Relaxed structures: Fe

The outermost plane of Fe on both faces of a (111) film of Fe was replaced by Ni or Ru. The film has 5 atoms in its cell. They relaxed, at the in-plane lattice that an earlier step gave it.

A (111) film of Fe, about 10 Å thick, spin-polarized, relaxed in PBEsol (VASP) (doubtful):
5
Lattice="2.4061 0 0 -1.203 2.0837 0 0 0 20.8695" pbc="T T F"
Fe 0 1.389 6.507
Fe 1.203 0.695 8.454
Fe 0 0 10.435
Fe 0 1.389 12.415
Fe 1.203 0.695 14.362

A (111) film of Fe, about 10 Å thick, with Ru for the outermost Fe, spin-polarized, relaxed in PBEsol (VASP) (doubtful):
5
Lattice="2.4061 0 0 -1.203 2.0837 0 0 0 20.81" pbc="T T F"
Ru 0 1.389 6.334
Fe 1.203 0.695 8.421
Fe 0 0 10.405
Fe 0 1.389 12.389
Ru 1.203 0.695 14.476
